Monoclinic BiFeO2F2 from first principles

The starting structure is that of SbFeO2F2 (C2/c), with Sb replaced by Bi.

Method
VASP relaxed the atoms and the lattice in PBE+U, with PBE PAW potentials (O, F, Fe_pv, Bi), a 520 eV cutoff, Gaussian smearing of 0.05 eV, U = 5.3 eV on Fe d and 5×5×4 k-points along the computed cell's own vectors. r2SCAN was run once at that geometry, with no U, from the same starting spins. The spins are collinear and spin–orbit coupling is left out, so no moment has an orbital part. An atom's moment is the part within a sphere round it, so the atoms' moments needn't add up to the cell's. In a test, such moments on V to Ni lay typically 0.2 to 0.4 μB from measured ordered moments. In a test, a search of spin orders like the one below ended with antiparallel spins for three in four known antiferromagnets, and with parallel ones for seven in eight ferromagnets.

Computing times, on virtual CPUs of a shared server
Method | k-points | Work | Runs | Total CPU time
PBE+U (VASP) | 5×5×4 | 1 cell of 12 atoms, relaxed | 9 | 3.3 h
r2SCAN (VASP) | 5×5×4 | 1 cell of 12 atoms, fixed geometry | 1 | 57 min
A total includes any relaxation, mostly from another method's geometry, and further runs for band edges, spin states, other properties or references, whose cells and meshes can differ.

The PBE+U formation energy is against the pure elements, each relaxed by the same method but with no U on Fe. It includes the fitted corrections of Wang et al. (2021) that the Materials Project uses: −0.687 eV for each O, −0.462 eV for each F and −2.256 eV for each Fe. In a test on known compounds, such values lay typically 0.05 eV per atom from measured enthalpies, and over 0.18 in one case of ten. It doesn't show whether the crystal is stable against other compounds.

Structure
The crystal is monoclinic (C2/c). Its 12-atom cell in JSON:
{"lattice_angstrom": [[6.0241, -2.5461, 0.0435], [6.0241, 2.5461, 0.0435], [-1.2958, 0.0, 5.674]], "species": ["O", "O", "O", "O", "F", "F", "F", "F", "Fe", "Fe", "Bi", "Bi"], "fractional": [[0.0049, 0.1976, 0.9645], [0.8024, 0.9951, 0.5355], [0.9951, 0.8024, 0.0355], [0.1976, 0.0049, 0.4645], [0.6784, 0.7094, 0.2107], [0.2906, 0.3216, 0.2893], [0.3216, 0.2906, 0.7893], [0.7094, 0.6784, 0.7107], [0.0, 0.5, 0.0], [0.5, 0.0, 0.5], [0.8037, 0.1963, 0.25], [0.1963, 0.8037, 0.75]]}

Spin moments in μB, in the same order of atoms:
PBE+U: 0.10 −0.10 0.10 −0.10 0.01 −0.01 0.01 −0.01 4.35 −4.35 0.00 0.00
r2SCAN: 0.13 −0.13 0.13 −0.13 0.01 −0.01 0.01 −0.01 4.18 −4.18 0.00 0.00

Results
Property | Method and value
Net spin moment of the 12-atom cell | PBE+U gives 0.00 μB, r2SCAN gives 0.00 μB
Formation energy | PBE+U gives −2.161 eV/atom
Volume | PBE+U gives 14.53 Å³ per atom

In PBE+U the state given has antiparallel spins that cancel, and a gap at the computed k-points. Its spins started with sizes of 5 μB on Fe. The crystal was first relaxed from a start with parallel spins, and two other patterns of signs were then tried at that geometry. The lower lay 48 meV per atom of Fe below the first state, so it was relaxed in its turn and is the one given. The first had parallel spins, with a net moment of 10.00 μB for this cell. An order that wasn't tried may lie lower. The relaxation kept the symmetry of the atoms and their starting spins. Any distortions of under 0.02 Å were then averaged out.